Relaxed structures: HfZrC

One point defect at a time was put into HfZrC: C vacancy; Zr vacancy; Hf vacancy. The perfect cell has 27 atoms. Its lattice was held, and the atoms relaxed.

A neutral C vacancy in HfZrC (P3m1), 27-atom cell, relaxed in r2SCAN:
{"group": "R3m", "cell": {"a": 9.907, "c": 16.15}, "sites": [["C", "3a", 0, 0, 0.2987], ["C", "3a", 0, 0, 0.965], ["C", "18c", 0.0002, 0.3339, 0.6318], ["Hf", "9b", 0.1056, 0.5528, 0.2196], ["Hf", "9b", 0.1096, 0.5548, 0.8891], ["Hf", "9b", 0.111, 0.2221, 0.8887], ["Zr", "9b", 0.2196, 0.4393, 0.381], ["Zr", "9b", 0.2216, 0.4431, 0.7116], ["Zr", "9b", 0.2219, 0.111, 0.379]]}

A neutral C vacancy in HfZrC (P3m1), 27-atom cell, relaxed in PBEsol:
{"group": "R3m", "cell": {"a": 9.811, "c": 16.008}, "sites": [["C", "3a", 0, 0, 0.2989], ["C", "3a", 0, 0, 0.9651], ["C", "18c", 0.0001, 0.3332, 0.9654], ["Hf", "9b", 0.106, 0.553, 0.2192], ["Hf", "9b", 0.1099, 0.5549, 0.8887], ["Hf", "9b", 0.1111, 0.5555, 0.5549], ["Zr", "9b", 0.2198, 0.4396, 0.3813], ["Zr", "9b", 0.2217, 0.4434, 0.7118], ["Zr", "9b", 0.222, 0.111, 0.3792]]}

A neutral Zr vacancy in HfZrC (P3m1), 27-atom cell, relaxed in r2SCAN:
{"group": "R3m", "cell": {"a": 9.907, "c": 16.15}, "sites": [["C", "9b", 0.0997, 0.5498, 0.5156], ["C", "9b", 0.1047, 0.5523, 0.19], ["C", "9b", 0.1105, 0.5553, 0.8537], ["Hf", "9b", 0.2162, 0.1081, 0.7806], ["Hf", "9b", 0.2177, 0.1089, 0.1099], ["Hf", "9b", 0.2184, 0.1092, 0.4459], ["Zr", "3a", 0, 0, 0.2676], ["Zr", "3a", 0, 0, 0.6039], ["Zr", "18c", 0.0058, 0.3367, 0.9334]]}

A neutral Zr vacancy in HfZrC (P3m1), 27-atom cell, relaxed in PBEsol:
{"group": "R3m", "cell": {"a": 9.811, "c": 16.008}, "sites": [["C", "9b", 0.1007, 0.5504, 0.516], ["C", "9b", 0.1061, 0.5531, 0.19], ["C", "9b", 0.1105, 0.5553, 0.8541], ["Hf", "9b", 0.2172, 0.1086, 0.7801], ["Hf", "9b", 0.2174, 0.1087, 0.1093], ["Hf", "9b", 0.2189, 0.1094, 0.4457], ["Zr", "3a", 0, 0, 0.2676], ["Zr", "3a", 0, 0, 0.6039], ["Zr", "18c", 0.0051, 0.3357, 0.9337]]}

A neutral Hf vacancy in HfZrC (P3m1), 27-atom cell, relaxed in r2SCAN:
{"group": "R3m", "cell": {"a": 9.907, "c": 16.15}, "sites": [["C", "9b", 0.2154, 0.4307, 0.7482], ["C", "9b", 0.2189, 0.4377, 0.0729], ["C", "9b", 0.2218, 0.1109, 0.7443], ["Hf", "3a", 0, 0, 0.3305], ["Hf", "3a", 0, 0, 0.667], ["Hf", "18c", 0.0015, 0.3278, 0.6671], ["Zr", "9b", 0.1086, 0.2172, 0.1526], ["Zr", "9b", 0.1088, 0.2177, 0.8249], ["Zr", "9b", 0.1092, 0.2183, 0.4884]]}

A neutral Hf vacancy in HfZrC (P3m1), 27-atom cell, relaxed in PBEsol:
{"group": "R3m", "cell": {"a": 9.811, "c": 16.008}, "sites": [["C", "9b", 0.216, 0.4321, 0.7481], ["C", "9b", 0.2196, 0.4392, 0.0734], ["C", "9b", 0.2219, 0.1109, 0.7442], ["Hf", "3a", 0, 0, 0.3303], ["Hf", "3a", 0, 0, 0.6665], ["Hf", "18c", 0.0019, 0.3292, 0.6667], ["Zr", "9b", 0.1085, 0.2171, 0.8252], ["Zr", "9b", 0.1089, 0.2178, 0.1532], ["Zr", "9b", 0.1094, 0.2187, 0.4884]]}
